Relaxed structures: Cu2ZnSnSe2Te2

The Cu and Sn atoms of Cu2ZnSnSe2Te2 were arranged in different patterns on the sites that they share. All patterns used one cell of 16 atoms with 6 of these sites, and the atoms and the lattice relaxed.

Cu2ZnSnSe2Te2 (P1), relaxed in PBEsol (VASP):
16
Lattice="2.9128 -2.9395 5.8519 -2.9576 2.9394 5.8518 -5.8742 -5.8828 0" pbc="T T T"
Te -4.468 -4.342 1.634
Se -1.398 -1.533 1.58
Cu -2.791 -2.932 2.925
Cu -0.165 0.008 2.926
Te -4.367 -7.285 4.219
Te -4.365 -1.404 4.219
Se -1.563 -4.475 4.272
Se -1.561 1.406 4.272
Zn -2.962 -5.76 5.851
Sn -5.898 -3.066 5.852
Sn -0.025 -3.064 5.852
Zn -2.96 0.121 5.851
Se -4.357 -4.474 7.432
Te -1.554 -1.4 7.486
Cu -5.751 -5.873 8.777
Cu -3.124 -2.934 8.778

Cu2ZnSnSe2Te2 (P1), P1 order with 67% unlike pairs, relaxed in PBEsol (VASP):
16
Lattice="2.928 -2.9151 5.861 -2.9391 2.9541 5.8636 -5.8704 -5.8725 -0.0366" pbc="T T T"
Te -4.468 -4.531 1.358
Se -1.397 -1.326 1.391
Sn -2.812 -2.913 2.913
Cu -0.14 0.011 2.931
Se -7.211 -4.456 4.417
Se -1.342 -4.454 4.434
Te -4.546 -1.384 4.47
Te 1.323 -1.383 4.487
Zn -2.931 -5.701 5.835
Cu -5.875 -3.068 5.835
Cu -0.006 -3.066 5.852
Zn -2.929 0.17 5.854
Se -4.337 -4.243 7.235
Te -1.538 -1.575 7.239
Sn -5.753 -5.83 8.757
Cu -3.081 -2.906 8.775
